Relaxed structures: NaSb2NbO6

In NaSb2NbO6, every Na atom was replaced by Li or K. Each began in the structure of NaSb2NbO6, and the atoms and the lattice relaxed within its symmetry.

NaSb2NbO6 (P4mm), unstable to distortion according to a learned potential, relaxed in PBE+D3(BJ) (VASP):
{"group": "P4mm", "cell": {"a": 3.857, "c": 9.685}, "sites": [["Na", "1a", 0, 0, 0.081], ["Nb", "1b", 0.5, 0.5, 0.2638], ["O", "1b", 0.5, 0.5, 0.0165], ["O", "1b", 0.5, 0.5, 0.4551], ["O", "2c", 0, 0.5, 0.2314], ["O", "2c", 0, 0.5, 0.6775], ["Sb", "1a", 0, 0, 0.5571], ["Sb", "1b", 0.5, 0.5, 0.8087]]}
